Relaxed structures: CuInAl3GaO8

In CuInAl3GaO8, every O atom was replaced by S or Se. Each began in the structure of CuInAl3GaO8, and the atoms and the lattice relaxed within its symmetry.

CuInAl3GaO8 (R3m), relaxed in LDA (VASP):
{"group": "R3m", "cell": {"a": 5.762, "c": 14.465}, "sites": [["Al", "9b", 0.1707, 0.3413, 0.9576], ["Cu", "3a", 0, 0, 0.4928], ["Ga", "3a", 0, 0, 0.1289], ["In", "3a", 0, 0, 0.7536], ["O", "3a", 0, 0, 0.358], ["O", "3a", 0, 0, 0.8939], ["O", "9b", 0.0344, 0.5172, 0.8837], ["O", "9b", 0.1878, 0.3756, 0.6996]]}

CuInAl3GaO8 (R3m), relaxed in PBEsol0 (our DFT code):
{"group": "R3m", "cell": {"a": 5.768, "c": 14.418}, "sites": [["Al", "9b", 0.1712, 0.3425, 0.9574], ["Cu", "3a", 0, 0, 0.4946], ["Ga", "3a", 0, 0, 0.129], ["In", "3a", 0, 0, 0.7524], ["O", "3a", 0, 0, 0.3577], ["O", "3a", 0, 0, 0.8928], ["O", "9b", 0.0375, 0.5187, 0.8837], ["O", "9b", 0.1876, 0.3753, 0.7]]}

CuInAl3GaS8 (R3m), relaxed in PBEsol (our DFT code):
{"group": "R3m", "cell": {"a": 7.13, "c": 17.505}, "sites": [["Al", "9b", 0.0175, 0.5087, 0.377], ["Cu", "3a", 0, 0, 0.5], ["Ga", "3a", 0, 0, 0.8669], ["In", "3a", 0, 0, 0.2509], ["S", "3a", 0, 0, 0.1112], ["S", "3a", 0, 0, 0.6314], ["S", "9b", 0.0379, 0.5189, 0.6314], ["S", "9b", 0.174, 0.3481, 0.4548]]}

CuInAl3GaS8 (R3m), relaxed in PBEsol0 (our DFT code):
{"group": "R3m", "cell": {"a": 7.104, "c": 17.448}, "sites": [["Al", "9b", 0.1754, 0.3508, 0.9563], ["Cu", "3a", 0, 0, 0.4997], ["Ga", "3a", 0, 0, 0.1331], ["In", "3a", 0, 0, 0.7493], ["S", "3a", 0, 0, 0.3676], ["S", "3a", 0, 0, 0.8886], ["S", "9b", 0.0177, 0.5088, 0.8786], ["S", "9b", 0.1852, 0.3705, 0.7023]]}

CuInAl3GaS8 (R3m), relaxed in HSE06 (our DFT code):
{"group": "R3m", "cell": {"a": 7.165, "c": 17.604}, "sites": [["Al", "9b", 0.0176, 0.5088, 0.377], ["Cu", "3a", 0, 0, 0.5003], ["Ga", "3a", 0, 0, 0.8668], ["In", "3a", 0, 0, 0.2507], ["S", "3a", 0, 0, 0.1113], ["S", "3a", 0, 0, 0.6331], ["S", "9b", 0.0372, 0.5186, 0.6313], ["S", "9b", 0.1762, 0.3525, 0.4543]]}

CuInAl3GaSe8 (R3m), relaxed in PBEsol (our DFT code):
{"group": "R3m", "cell": {"a": 7.538, "c": 18.482}, "sites": [["Al", "9b", 0.1756, 0.3513, 0.9562], ["Cu", "3a", 0, 0, 0.5], ["Ga", "3a", 0, 0, 0.134], ["In", "3a", 0, 0, 0.7484], ["Se", "3a", 0, 0, 0.3692], ["Se", "3a", 0, 0, 0.8882], ["Se", "9b", 0.0133, 0.5066, 0.8783], ["Se", "9b", 0.1858, 0.3716, 0.7023]]}

CuInAl3GaSe8 (R3m), relaxed in LDA (VASP):
{"group": "R3m", "cell": {"a": 7.485, "c": 18.344}, "sites": [["Al", "9b", 0.1756, 0.3512, 0.9562], ["Cu", "3a", 0, 0, 0.4999], ["Ga", "3a", 0, 0, 0.1339], ["In", "3a", 0, 0, 0.7484], ["Se", "3a", 0, 0, 0.3695], ["Se", "3a", 0, 0, 0.8881], ["Se", "9b", 0.0126, 0.5063, 0.8781], ["Se", "9b", 0.1857, 0.3714, 0.7025]]}

CuInAl3GaSe8 (R3m), relaxed in HSE06 (our DFT code):
{"group": "R3m", "cell": {"a": 7.572, "c": 18.591}, "sites": [["Al", "9b", 0.176, 0.3519, 0.9562], ["Cu", "3a", 0, 0, 0.4995], ["Ga", "3a", 0, 0, 0.1342], ["In", "3a", 0, 0, 0.7488], ["Se", "3a", 0, 0, 0.3676], ["Se", "3a", 0, 0, 0.8883], ["Se", "9b", 0.0175, 0.5087, 0.8787], ["Se", "9b", 0.1853, 0.3706, 0.7023]]}
